Relaxed structures: LaNi2P2

The amount of S in LaNi2P2 was varied, by putting it in place of one P atom in cells of 45, 25 and 10 atoms. In each cell the atoms and the lattice relaxed.

LaNi2P2 (I4/mmm), relaxed in r2SCAN (our DFT code):
{"group": "I4/mmm", "cell": {"a": 3.991, "c": 9.693}, "sites": [["La", "2a", 0, 0, 0], ["Ni", "4d", 0, 0.5, 0.25], ["P", "4e", 0, 0, 0.3656]]}

LaNi2P2 (I4/mmm), relaxed in r2SCAN+rVV10 (VASP):
{"group": "I4/mmm", "cell": {"a": 3.984, "c": 9.6}, "sites": [["La", "2a", 0, 0, 0], ["Ni", "4d", 0, 0.5, 0.25], ["P", "4e", 0, 0, 0.367]]}

S substituting for P in LaNi2P2 (I4/mmm), 5.56% S, relaxed in r2SCAN (our DFT code):
{"group": "I4mm", "cell": {"a": 11.817, "c": 10.164}, "sites": [["La", "2a", 0, 0, 0.0004], ["La", "8c", 0.1605, 0.1605, 0.5001], ["La", "8d", 0, 0.3391, 0.0003], ["Ni", "4b", 0, 0.5, 0.2492], ["Ni", "8d", 0, 0.1694, 0.7647], ["Ni", "8d", 0, 0.1754, 0.2337], ["Ni", "16e", 0.1693, 0.3299, 0.2503], ["P", "2a", 0, 0, 0.6614], ["P", "8c", 0.1695, 0.1695, 0.871], ["P", "8c", 0.1699, 0.1699, 0.1284], ["P", "8d", 0, 0.3297, 0.6475], ["P", "8d", 0, 0.3316, 0.3541], ["S", "2a", 0, 0, 0.3384]]}

S substituting for P in LaNi2P2 (I4/mmm), 5.56% S, relaxed in PBEsol (our DFT code):
{"group": "I4mm", "cell": {"a": 11.784, "c": 9.785}, "sites": [["La", "2a", 0, 0, 0.0011], ["La", "8c", 0.16, 0.16, 0.4997], ["La", "8d", 0, 0.3379, 0.0005], ["Ni", "4b", 0, 0.5, 0.2495], ["Ni", "8d", 0, 0.1716, 0.764], ["Ni", "8d", 0, 0.1758, 0.2352], ["Ni", "16e", 0.1688, 0.331, 0.2503], ["P", "2a", 0, 0, 0.6605], ["P", "8c", 0.1692, 0.1692, 0.8753], ["P", "8c", 0.1698, 0.1698, 0.1239], ["P", "8d", 0, 0.3309, 0.6385], ["P", "8d", 0, 0.3322, 0.3626], ["S", "2a", 0, 0, 0.3378]]}

S substituting for P in LaNi2P2 (I4/mmm), 10% S, relaxed in r2SCAN (our DFT code):
{"group": "I4", "cell": {"a": 8.716, "c": 10.554}, "sites": [["La", "2a", 0, 0, 0.999], ["La", "8c", 0.0985, 0.7052, 0.5006], ["Ni", "4b", 0, 0.5, 0.2504], ["Ni", "8c", 0.1028, 0.2044, 0.7552], ["Ni", "8c", 0.104, 0.2079, 0.2433], ["P", "2a", 0, 0, 0.6561], ["P", "8c", 0.0996, 0.6981, 0.8578], ["P", "8c", 0.1006, 0.6975, 0.1413], ["S", "2a", 0, 0, 0.3514]]}

S substituting for P in LaNi2P2 (I4/mmm), 10% S, relaxed in PBEsol (our DFT code) (doubtful: it relaxed to a cell whose proportions differ from the given one's by over 8%):
{"group": "I4", "cell": {"a": 8.791, "c": 9.778}, "sites": [["La", "2a", 0, 0, 0.0022], ["La", "8c", 0.0968, 0.711, 0.4998], ["Ni", "4b", 0, 0.5, 0.2506], ["Ni", "8c", 0.1055, 0.2079, 0.7606], ["Ni", "8c", 0.1073, 0.2144, 0.2384], ["P", "2a", 0, 0, 0.6608], ["P", "8c", 0.0976, 0.6974, 0.8713], ["P", "8c", 0.1, 0.6961, 0.1287], ["S", "2a", 0, 0, 0.3403]]}

S substituting for P in LaNi2P2 (I4/mmm), 25% S, relaxed in r2SCAN (our DFT code):
10
Lattice="-1.9204 -1.9204 5.4754 1.9204 1.9204 5.4754 -3.8506 3.8506 0" pbc="T T T"
La 0 0 0.023
P -1.925 1.925 1.626
Ni -1.931 0.03 2.751
Ni -3.82 1.92 2.751
Ni -0.03 1.931 2.751
Ni -1.92 3.82 2.751
P 0 0 3.844
La -1.925 1.925 5.442
S 0 0 6.992
P -1.925 1.925 9.397

S substituting for P in LaNi2P2 (I4/mmm), 25% S, relaxed in PBEsol (our DFT code):
10
Lattice="-1.9174 -1.9174 5.2697 1.9174 1.9174 5.2697 -3.84 3.84 0" pbc="T T T"
La 0 0 0.015
P -1.92 1.92 1.496
Ni -1.933 0.02 2.641
Ni -3.82 1.907 2.641
Ni -0.02 1.933 2.641
Ni -1.907 3.82 2.641
P 0 0 3.732
La -1.92 1.92 5.251
S 0 0 6.723
P -1.92 1.92 9.108

S substituting for P in LaNi2P2 (I4/mmm), 25% S, relaxed in LDA (Quantum ESPRESSO):
10
Lattice="-1.9051 -1.9051 5.2248 1.9051 1.9051 5.2248 -3.8149 3.8149 0" pbc="T T T"
La 0 0 0.015
P -1.907 1.907 1.488
Ni -1.922 0.019 2.617
Ni -3.795 1.893 2.617
Ni -0.019 1.922 2.617
Ni -1.893 3.795 2.617
P 0 0 3.697
La -1.907 1.907 5.209
S 0 0 6.67
P -1.907 1.907 9.025

S substituting for P in LaNi2P2 (I4/mmm), 25% S, relaxed in r2SCAN+rVV10 (VASP):
10
Lattice="-1.9178 -1.9178 5.4192 1.9178 1.9178 5.4192 -3.8456 3.8456 0" pbc="T T T"
La 0 0 0.022
P -1.923 1.923 1.596
Ni -1.929 0.028 2.721
Ni -3.817 1.916 2.721
Ni -0.028 1.929 2.721
Ni -1.916 3.817 2.721
P 0 0 3.809
La -1.923 1.923 5.391
S 0 0 6.917
P -1.923 1.923 9.314
